Relaxed structures: Ga5AlP6

In Ga5AlP6, every Al atom was replaced by B, In or Sb. Each began in the structure of Ga5AlP6, and the atoms and the lattice relaxed within its symmetry.

Ga5InP6 (P3m1), relaxed in PBEsol (VASP):
{"group": "P3m1", "cell": {"a": 3.894, "c": 19.14}, "sites": [["Ga", "1a", 0, 0, 0.5035], ["Ga", "1a", 0, 0, 0.9928], ["Ga", "1b", "1/3", "2/3", 0.6666], ["Ga", "1c", "2/3", "1/3", 0.3405], ["Ga", "1c", "2/3", "1/3", 0.8297], ["In", "1b", "1/3", "2/3", 0.1653], ["P", "1a", 0, 0, 0.3804], ["P", "1a", 0, 0, 0.8697], ["P", "1b", "1/3", "2/3", 0.0329], ["P", "1b", "1/3", "2/3", 0.5435], ["P", "1c", "2/3", "1/3", 0.2182], ["P", "1c", "2/3", "1/3", 0.7066]]}

Ga5SbP6 (P3m1), held on the lattice of Ga5AlP6, relaxed in PBEsol (VASP):
{"group": "P3m1", "cell": {"a": 3.85, "c": 18.845}, "sites": [["Ga", "1a", 0, 0, 0.5107], ["Ga", "1a", 0, 0, 0.9821], ["Ga", "1b", "1/3", "2/3", 0.6679], ["Ga", "1c", "2/3", "1/3", 0.3545], ["Ga", "1c", "2/3", "1/3", 0.8253], ["P", "1a", 0, 0, 0.3887], ["P", "1a", 0, 0, 0.8605], ["P", "1b", "1/3", "2/3", 0.0159], ["P", "1b", "1/3", "2/3", 0.5462], ["P", "1c", "2/3", "1/3", 0.2327], ["P", "1c", "2/3", "1/3", 0.7036], ["Sb", "1b", "1/3", "2/3", 0.1618]]}
